Computed properties of TlSbF8 (Amm2)

This crystal was built from InNbF8 (Amm2; itself made from GeF4 by substitution) by replacing In by Sc, then replacing Sc by Tl, then replacing Nb by Sb.

Structure relaxed by HSE06 in the program VASP. Also run on that structure: G0W0@r2SCAN (VASP). Relaxed separately: r2SCAN (VASP).

Computing times, on virtual CPUs of a shared AMD EPYC server
Method | k-points | One run
HSE06 (VASP) | 2×3×3 | 5.1 min on 4 CPUs
r2SCAN (VASP) | 4×6×6 | 4.6 min on 1 CPU
DSH (VASP) | 2×3×3 | 3.7 min on 4 CPUs
G0W0@r2SCAN (VASP) | 2×4×4 | 5.7 min on 16 CPUs
evGW0@r2SCAN (VASP) | 2×2×2 | 5.2 min on 8 CPUs
G0W0+BSE (VASP) | 3×5×5 | 2.1 min on 16 CPUs
One run is the wall time to compute the 10-atom cell from scratch, at fixed geometry with those k-points, plus any analysis of its bands, orbitals and charges, which differs between methods. One run of DSH (VASP) leaves out the run for its permittivity. Semilocal runs correct the energies, forces and stresses of HSE06 (VASP) for a coarse k-mesh, and a single run's time leaves them out. The time of a method with +BSE in its name includes its semilocal bands and screening, but not the run whose gap it borrows.

A machine-learned potential finds that this structure, once disturbed, distorts and gains at least 5 meV per atom. The G0W0@r2SCAN gap is rough, as its basis and k-mesh aren't fully converged. Spin-orbit coupling is left out of the properties listed below, though the crystal holds Sb and Tl. Optical values are for the mean permittivity over polarisations, from direct transitions, broadened by 0.1 eV or more, and lack excitons, local fields and phonons. They have a k-mesh of their own (8×12×12), which can leave them a few per cent off. For G0W0@r2SCAN they come from the transitions of r2SCAN, all moved by the difference between the direct gaps, which can jump by a few tenths of an eV where that gap changes its k-point or its bands. For HSE06 they come from its own bands, often on a coarser mesh. The onset of absorption is not the band gap. In tests on known crystals, it was typically 23% too low in PBEsol and 8% too low in r2SCAN, but 9% too high with the hybrid HSE06. The HSE06 k-mesh is coarse, which can put its gap about 0.1 eV off.

data_TlSbF8
_symmetry_space_group_name_H-M 'Amm2'
_symmetry_Int_Tables_number 38
_cell_length_a 7.253
_cell_length_b 6.429
_cell_length_c 6.023
_cell_angle_alpha 90
_cell_angle_beta 90
_cell_angle_gamma 90
loop_
_atom_site_label
_atom_site_fract_x
_atom_site_fract_y
_atom_site_fract_z
F1 0 0.2411 0.1187
F2 0.3059 0 0.8412
F3 0.2967 0 0.4177
F4 0.5 0.213 0.1373
Sb1 0.5 0 0.6093
Tl1 0 0 0.861

Method | Band gap (eV) | Formation energy (eV/atom) | Volume per atom (Å³) | Onset of strong absorption (10 per μm), in eV
HSE06 | 2.85 | −2.081 | 14.04 | 5.50
G0W0@r2SCAN | 3.51 | n/a | n/a | 6.49
r2SCAN | 1.86 | −2.240 | 13.74 | 4.45

In HSE06 the gap is indirect; the conduction edge is mainly Tl s. The self-consistent evGW0@r2SCAN in the program VASP gives a band gap of 3.87 eV. The hybrid DSH in the program VASP disagrees on the band gap, giving 5.46 eV. LDA in the program GPAW disagrees on the volume per atom, giving 12.66 Å³. Excitons were added by the Bethe-Salpeter equation (G0W0+BSE, in VASP), on r2SCAN bands moved rigidly to the gap of G0W0@r2SCAN. The equation's k-mesh and limited bands can put its refractive index 5% off, or 10% near the absorption edge. Too narrow a borrowed gap puts the excitons too low by as much, and an index too high. In G0W0+BSE, the mean refractive index at 589 nm is 1.71.

At 0 K, the machine-learned potential PET-MAD-S 1.6 finds it unstable, with imaginary vibration in a supercell of 40 atoms (down to 40i cm⁻¹).